Relaxed structures: NiSbS

Biaxial strain was applied to NiSbS in the (001) plane. Positive strain is tensile. The atoms and the rest of the lattice relaxed, so that the only stress is the imposed one.

NiSbS (P213), +0.8% biaxial strain in the (001) plane, relaxed in PBEsol (Quantum ESPRESSO):
{"group": "P2_12_12_1", "cell": {"a": 5.827, "b": 5.906, "c": 5.906}, "sites": [["Ni", "4a", 0.0218, 0.0213, 0.0215], ["S", "4a", 0.1195, 0.8795, 0.3801], ["Sb", "4a", 0.1306, 0.6318, 0.8682]]}

NiSbS (P213), +1.6% biaxial strain in the (001) plane, relaxed in PBEsol (Quantum ESPRESSO):
{"group": "P2_12_12_1", "cell": {"a": 5.802, "b": 5.953, "c": 5.953}, "sites": [["Ni", "4a", 0.0217, 0.0208, 0.0209], ["S", "4a", 0.119, 0.8792, 0.3803], ["Sb", "4a", 0.1294, 0.6317, 0.8684]]}

NiSbS (P213), +2.4% biaxial strain in the (001) plane, relaxed in PBEsol (Quantum ESPRESSO):
{"group": "P2_12_12_1", "cell": {"a": 5.773, "b": 6.0, "c": 6.0}, "sites": [["Ni", "4a", 0.0217, 0.0203, 0.0203], ["S", "4a", 0.1185, 0.8789, 0.3806], ["Sb", "4a", 0.1282, 0.6317, 0.8687]]}

NiSbS (P213), +2.4% biaxial strain in the (001) plane, other dimensions held, relaxed in PBEsol (Quantum ESPRESSO):
{"group": "P2_12_12_1", "cell": {"a": 5.859, "b": 6.0, "c": 6.0}, "sites": [["Ni", "4a", 0.021, 0.0201, 0.0198], ["S", "4a", 0.119, 0.8798, 0.3808], ["Sb", "4a", 0.1288, 0.6306, 0.8697]]}
